Relaxed structures: IrSnS4

In IrSnS4, every S atom was replaced by Se or Te. Each began in the structure of IrSnS4, and the atoms and the lattice relaxed within its symmetry.

IrSnS4 (P2/m), relaxed in r2SCAN+D3(BJ)-ATM:
{"group": "P2/m", "cell": {"a": 5.061, "b": 3.622, "c": 6.338, "beta": 90.32}, "sites": [["Ir", "1f", 0, 0.5, 0.5], ["S", "2m", 0.2444, 0, 0.3552], ["S", "2n", 0.2681, 0.5, 0.8056], ["Sn", "1a", 0, 0, 0]]}

IrSnSe4 (P2/m), relaxed in r2SCAN+D3(BJ)-ATM:
{"group": "P2/m", "cell": {"a": 5.298, "b": 3.789, "c": 6.673, "beta": 90.72}, "sites": [["Ir", "1f", 0, 0.5, 0.5], ["Se", "2m", 0.2478, 0, 0.3562], ["Se", "2n", 0.2733, 0.5, 0.8042], ["Sn", "1a", 0, 0, 0]]}

IrSnTe4 (P2/m), relaxed in r2SCAN+D3(BJ)-ATM:
{"group": "P2/m", "cell": {"a": 5.537, "b": 4.081, "c": 7.259, "beta": 91.81}, "sites": [["Ir", "1f", 0, 0.5, 0.5], ["Sn", "1a", 0, 0, 0], ["Te", "2m", 0.2526, 0, 0.3614], ["Te", "2n", 0.2822, 0.5, 0.8031]]}

IrSnSe4 (P2/m), held on the lattice of IrSnS4, relaxed in r2SCAN+D3(BJ):
{"group": "P2/m", "cell": {"a": 5.033, "b": 3.619, "c": 6.333, "beta": 90.38}, "sites": [["Ir", "1f", 0, 0.5, 0.5], ["Se", "2m", 0.268, 0, 0.3521], ["Se", "2n", 0.2945, 0.5, 0.8077], ["Sn", "1a", 0, 0, 0]]}

IrSnSe4 (P2/m), held on the lattice of IrSnS4, relaxed in rVV10:
{"group": "P2/m", "cell": {"a": 5.074, "b": 3.691, "c": 6.477, "beta": 90.65}, "sites": [["Ir", "1f", 0, 0.5, 0.5], ["Se", "2m", 0.2695, 0, 0.3532], ["Se", "2n", 0.298, 0.5, 0.807], ["Sn", "1a", 0, 0, 0]]}

IrSnSe4 (P2/m), held on the lattice of IrSnS4, relaxed in r2SCAN+D3(BJ)-ATM:
{"group": "P2/m", "cell": {"a": 5.061, "b": 3.622, "c": 6.339, "beta": 90.32}, "sites": [["Ir", "1f", 0, 0.5, 0.5], ["Se", "2m", 0.267, 0, 0.3519], ["Se", "2n", 0.2934, 0.5, 0.8074], ["Sn", "1a", 0, 0, 0]]}

IrSnSe4 (P2/m), held on the lattice of IrSnS4, relaxed in HSE06+D3(BJ):
{"group": "P2/m", "cell": {"a": 4.802, "b": 3.592, "c": 6.271, "beta": 90.59}, "sites": [["Ir", "1f", 0, 0.5, 0.5], ["Se", "2m", 0.2749, 0, 0.3533], ["Se", "2n", 0.3034, 0.5, 0.8086], ["Sn", "1a", 0, 0, 0]]}
